Relaxed structures: LaCoSb2

In LaCoSb2, every Sb atom was replaced by As or Bi. Each began in the structure of LaCoSb2, and the atoms and the lattice relaxed within its symmetry.

LaCoSb2 (P4/nmm), spin-polarized, relaxed in PBEsol (VASP):
{"group": "P4/nmm", "origin": 2, "cell": {"a": 4.346, "c": 9.929}, "sites": [["Co", "2a", 0.25, 0.75, 0], ["La", "2c", 0.25, 0.25, 0.7601], ["Sb", "2b", 0.25, 0.75, 0.5], ["Sb", "2c", 0.25, 0.25, 0.1292]]}

LaCoAs2 (P4/nmm), held on the lattice of LaCoSb2, spin-polarized, relaxed in PBEsol (VASP):
{"group": "P4/nmm", "origin": 2, "cell": {"a": 4.346, "c": 9.929}, "sites": [["As", "2b", 0.25, 0.75, 0.5], ["As", "2c", 0.25, 0.25, 0.1102], ["Co", "2a", 0.25, 0.75, 0], ["La", "2c", 0.25, 0.25, 0.7473]]}
